Relaxed structures: KNa2YCl6

One point defect at a time was put into KNa2YCl6: Na vacancy (site 1 of 2); Y-on-Na antisite (site 2 of 2); Cl vacancy (site 1 of 2). The perfect cell has 30 atoms. Its lattice was held, and the atoms relaxed.

KNa2YCl6 (R3), relaxed in r2SCAN:
{"group": "R3", "cell": {"a": 7.107, "c": 19.326}, "sites": [["Cl", "9b", 0.0059, 0.3525, 0.2206], ["Cl", "9b", 0.0281, 0.6238, 0.0623], ["K", "3a", 0, 0, 0], ["Na", "3a", 0, 0, 0.2884], ["Na", "3a", 0, 0, 0.8006], ["Y", "3a", 0, 0, 0.484]]}

KNa2YCl6 (R3), relaxed in r2SCAN+D3(BJ):
{"group": "R3", "cell": {"a": 7.05, "c": 19.115}, "sites": [["Cl", "9b", 0.0043, 0.3502, 0.221], ["Cl", "9b", 0.0252, 0.6203, 0.0613], ["K", "3a", 0, 0, 0.001], ["Na", "3a", 0, 0, 0.2884], ["Na", "3a", 0, 0, 0.8016], ["Y", "3a", 0, 0, 0.4839]]}

A neutral Na vacancy (site 1 of 2) in KNa2YCl6 (R3), 30-atom cell, spin-polarized, relaxed in r2SCAN:
29
Lattice="3.5536 6.1551 0 3.5536 -6.1551 0 0 0 -19.3256" pbc="T T T"
Cl 4.646 -3.812 -18.079
Cl 1.483 -2.117 -18.079
Cl 4.532 -0.226 -18.079
Na 3.554 2.052 -16.819
Y 3.554 -2.052 -16.389
Cl 2.29 -3.952 -15.059
Cl 5.831 -2.196 -15.059
Cl 2.54 -0.007 -15.059
Na 0 0 -13.858
K 3.554 2.052 -12.838
Cl 4.266 -4.25 -11.756
Cl 1.294 -1.57 -11.756
Cl 5.101 -0.336 -11.756
Na 3.554 -2.052 -10.193
Y 0 0 -10.023
Cl 2.469 -4.164 -8.697
Cl 5.925 -1.934 -8.697
Cl 2.266 -0.057 -8.697
Na 3.554 2.052 -7.495
Cl 5.001 0.694 -5.346
Cl 1.654 1.477 -5.346
Cl 4.006 3.984 -5.346
K 3.554 -2.052 -4.87
Y 3.554 2.052 -3.551
Cl 2.261 -3.824 -2.288
Cl 5.735 -2.285 -2.288
Cl 2.665 -0.046 -2.288
Na 3.554 -2.052 -0.648
K 0 0 -0.525

A neutral Na vacancy (site 1 of 2) in KNa2YCl6 (R3), 30-atom cell, spin-polarized, relaxed in PBEsol:
29
Lattice="3.5453 6.1406 0 3.5453 -6.1406 0 0 0 -19.1894" pbc="T T T"
Cl 4.602 -3.81 -17.933
Cl 1.49 -2.081 -17.933
Cl 4.544 -0.25 -17.933
Na 3.545 2.047 -16.72
Y 3.545 -2.047 -16.26
Cl 2.272 -3.921 -14.948
Cl 5.805 -2.213 -14.948
Cl 2.559 -0.007 -14.948
Na 0 0 -13.802
K 3.545 2.047 -12.726
Cl 4.248 -4.251 -11.696
Cl 1.285 -1.553 -11.696
Cl 5.103 -0.336 -11.696
Na 3.545 -2.047 -10.132
Y 0 0 -9.974
Cl 2.457 -4.173 -8.668
Cl 5.931 -1.927 -8.668
Cl 2.249 -0.041 -8.668
Na 3.545 2.047 -7.434
Cl 4.965 0.681 -5.294
Cl 1.652 1.501 -5.294
Cl 4.019 3.959 -5.294
K 3.545 -2.047 -4.75
Y 3.545 2.047 -3.527
Cl 2.244 -3.814 -2.266
Cl 5.726 -2.29 -2.266
Cl 2.666 -0.037 -2.266
Na 3.545 -2.047 -0.633
K 0 0 -0.532

A neutral Na vacancy (site 1 of 2) in KNa2YCl6 (R3), 30-atom cell, spin-polarized, relaxed in r2SCAN+D3(BJ):
29
Lattice="3.5251 6.1057 0 3.5251 -6.1057 0 0 0 -19.1148" pbc="T T T"
Cl 4.619 -3.791 -17.894
Cl 1.458 -2.105 -17.894
Cl 4.498 -0.21 -17.894
Na 3.525 2.035 -16.629
Y 3.525 -2.035 -16.208
Cl 2.501 0.001 -14.886
Cl 5.799 2.166 -14.886
Cl 2.275 3.939 -14.886
Na 0 0 -13.68
K 3.525 2.035 -12.687
Cl 4.235 -4.206 -11.613
Cl 1.29 -1.564 -11.613
Cl 5.05 -0.335 -11.613
Na 3.525 -2.035 -10.069
Y 0 0 -9.881
Cl 2.474 -4.106 -8.547
Cl 5.844 -1.91 -8.547
Cl 2.257 -0.09 -8.547
Na 3.525 2.035 -7.42
Cl 4.993 0.691 -5.311
Cl 1.627 1.436 -5.311
Cl 3.956 3.978 -5.311
K 3.525 -2.035 -4.938
Y 3.525 2.035 -3.524
Cl 2.264 -3.805 -2.281
Cl 5.689 -2.242 -2.281
Cl 2.623 -0.058 -2.281
Na 3.525 -2.035 -0.654
K 0 0 -0.532

A neutral Y-on-Na antisite (site 2 of 2) in KNa2YCl6 (R3), 30-atom cell, relaxed in r2SCAN:
30
Lattice="3.5536 6.1551 0 3.5536 -6.1551 0 0 0 -19.3256" pbc="T T T"
Cl 4.764 -3.689 -18.007
Cl 1.53 -2.281 -18.007
Cl 4.367 -0.185 -18.007
Na 3.554 2.052 -16.755
Y 3.554 -2.052 -16.322
Cl 2.416 -4.129 -15.002
Cl 5.921 -1.999 -15.002
Cl 2.324 -0.028 -15.002
Y 0 0 -13.406
K 3.554 2.052 -12.893
Cl 4.348 -4.138 -11.828
Cl 1.349 -1.696 -11.828
Cl 4.964 -0.321 -11.828
Na 3.554 -2.052 -10.195
Y 0 0 -10.153
Cl 2.433 -4.125 -8.746
Cl 5.91 -1.986 -8.746
Cl 2.318 -0.044 -8.746
Na 3.554 2.052 -7.381
K 3.554 -2.052 -6.567
Cl 4.766 0.408 -5.22
Cl 1.524 1.823 -5.22
Cl 4.371 3.924 -5.22
Na 0 0 -3.866
Y 3.554 2.052 -3.541
Cl 2.346 0.133 -2.137
Cl 5.819 1.965 -2.137
Cl 2.496 4.057 -2.137
Na 3.554 -2.052 -0.851
K 0 0 -0.004

A neutral Y-on-Na antisite (site 2 of 2) in KNa2YCl6 (R3), 30-atom cell, relaxed in PBEsol:
30
Lattice="3.5453 6.1406 0 3.5453 -6.1406 0 0 0 -19.1894" pbc="T T T"
K 0 0 -19.17
Cl 4.729 -3.675 -17.872
Cl 1.543 -2.258 -17.872
Cl 4.364 -0.207 -17.872
Na 3.545 2.047 -16.685
Y 3.545 -2.047 -16.187
Cl 2.443 -4.143 -14.909
Cl 5.911 -1.953 -14.909
Cl 2.281 -0.045 -14.909
Y 0 0 -13.345
K 3.545 2.047 -12.842
Cl 4.339 -4.172 -11.749
Cl 1.308 -1.672 -11.749
Cl 4.989 -0.297 -11.749
Na 3.545 -2.047 -10.134
Y 0 0 -10.077
Cl 2.463 -4.13 -8.674
Cl 5.891 -1.943 -8.674
Cl 2.282 -0.068 -8.674
Na 3.545 2.047 -7.333
K 3.545 -2.047 -6.49
Cl 4.738 0.414 -5.177
Cl 1.535 1.831 -5.177
Cl 4.363 3.896 -5.177
Na 0 0 -3.846
Y 3.545 2.047 -3.501
Cl 2.333 0.153 -2.115
Cl 5.792 1.944 -2.115
Cl 2.511 4.044 -2.115
Na 3.545 -2.047 -0.842

A neutral Y-on-Na antisite (site 2 of 2) in KNa2YCl6 (R3), 30-atom cell, relaxed in r2SCAN+D3(BJ):
30
Lattice="3.5251 6.1057 0 3.5251 -6.1057 0 0 0 -19.1148" pbc="T T T"
K 0 0 -19.112
Cl 4.742 -3.661 -17.838
Cl 1.508 -2.277 -17.838
Cl 4.325 -0.168 -17.838
Na 3.525 2.035 -16.557
Y 3.525 -2.035 -16.155
Cl 2.376 -4.1 -14.847
Cl 5.888 -1.998 -14.847
Cl 2.312 -0.008 -14.847
Y 0 0 -13.271
K 3.525 2.035 -12.722
Cl 4.298 -4.084 -11.702
Cl 1.364 -1.68 -11.702
Cl 4.913 -0.341 -11.702
Na 3.525 -2.035 -10.061
Y 0 0 -10.03
Cl 2.399 -4.087 -8.634
Cl 5.865 -1.984 -8.634
Cl 2.311 -0.034 -8.634
Na 3.525 2.035 -7.283
K 3.525 -2.035 -6.482
Cl 4.75 0.406 -5.183
Cl 1.502 1.789 -5.183
Cl 4.324 3.91 -5.183
Na 0 0 -3.807
Y 3.525 2.035 -3.504
Cl 2.326 0.116 -2.11
Cl 5.787 1.956 -2.11
Cl 2.463 4.034 -2.11
Na 3.525 -2.035 -0.838

A neutral Cl vacancy (site 1 of 2) in KNa2YCl6 (R3), 30-atom cell, spin-polarized, relaxed in r2SCAN:
29
Lattice="3.5536 6.1551 0 3.5536 -6.1551 0 0 0 -19.3256" pbc="T T T"
Cl 4.787 -3.666 -18.129
Cl 1.527 -2.316 -18.126
Cl 4.33 -0.178 -18.114
Na 3.543 2.047 -16.731
Y 3.542 -2.065 -16.41
Cl 2.329 -4.005 -15.07
Cl 2.468 -0.055 -15.057
Cl 5.816 -2.151 -15.047
Na 7.089 -0.022 -13.726
K 3.546 2.009 -12.866
Cl 4.304 -4.306 -11.712
Cl 1.221 -1.657 -11.651
Cl 5.084 -0.293 -11.599
Na 3.544 -2.098 -10.313
Y 0.024 -0.037 -9.928
Cl 2.568 -4.146 -8.566
Cl 2.315 -0.104 -8.601
Na 3.575 2.104 -7.374
K 3.565 -2.018 -6.412
Cl 4.81 0.478 -5.259
Cl 1.55 1.798 -5.274
Cl 4.311 3.964 -5.278
Na 3.56 -6.124 -3.866
Y 3.555 2.078 -3.556
Cl 2.349 0.143 -2.199
Cl 5.834 2.001 -2.198
Cl 2.477 4.091 -2.205
Na 3.552 -2.033 -0.864
K 7.1 0.006 -0.009

A neutral Cl vacancy (site 1 of 2) in KNa2YCl6 (R3), 30-atom cell, spin-polarized, relaxed in PBEsol:
29
Lattice="3.5453 6.1406 0 3.5453 -6.1406 0 0 0 -19.1894" pbc="T T T"
Cl 4.751 -3.664 -17.994
Cl 1.534 -2.29 -17.989
Cl 4.334 -0.202 -17.981
Na 3.535 2.037 -16.631
Y 3.536 -2.063 -16.289
Cl 2.315 -3.975 -14.958
Cl 5.788 -2.174 -14.934
Cl 2.497 -0.06 -14.942
Na 3.53 6.111 -13.661
K 3.55 2.01 -12.759
Cl 4.304 -4.305 -11.632
Cl 1.219 -1.642 -11.563
Cl 5.096 -0.277 -11.511
Na 3.558 -2.087 -10.221
Y 0.046 -0.01 -9.872
Cl 2.587 -4.154 -8.499
Cl 2.282 -0.134 -8.521
Na 3.544 2.123 -7.356
K 3.542 -2.013 -6.334
Cl 4.776 0.49 -5.233
Cl 1.55 1.807 -5.238
Cl 4.293 3.944 -5.239
Na 3.541 -6.106 -3.857
Y 3.54 2.074 -3.535
Cl 2.333 0.161 -2.186
Cl 5.797 1.979 -2.182
Cl 2.486 4.075 -2.189
Na 3.539 -2.031 -0.877
K 7.082 0.003 -0.011

A neutral Cl vacancy (site 1 of 2) in KNa2YCl6 (R3), 30-atom cell, spin-polarized, relaxed in r2SCAN+D3(BJ):
29
Lattice="3.5251 6.1057 0 3.5251 -6.1057 0 0 0 -19.1148" pbc="T T T"
Cl 4.77 -3.633 -17.953
Cl 1.503 -2.318 -17.943
Cl 4.283 -0.164 -17.928
Na 3.511 2.026 -16.53
Y 3.511 -2.056 -16.231
Cl 5.776 -2.143 -14.867
Cl 2.431 -0.055 -14.885
Cl 5.834 2.105 -14.899
Na 3.506 6.066 -13.567
K 3.521 1.973 -12.706
Cl 4.266 -4.279 -11.582
Cl 1.238 -1.664 -11.528
Cl 5.042 -0.33 -11.479
Na 3.53 -2.103 -10.165
Y 3.551 6.043 -9.803
Cl 2.548 -4.122 -8.451
Cl 2.326 -0.099 -8.503
Na 3.521 2.142 -7.333
K 3.539 -1.985 -6.316
Cl 4.794 0.504 -5.234
Cl 1.529 1.772 -5.245
Cl 4.252 3.971 -5.25
Na 3.527 -6.058 -3.81
Y 3.526 2.076 -3.531
Cl 2.33 0.14 -2.176
Cl 5.797 2.004 -2.172
Cl 2.44 4.08 -2.184
Na 3.521 -2.007 -0.858
K 7.041 0.009 0.001
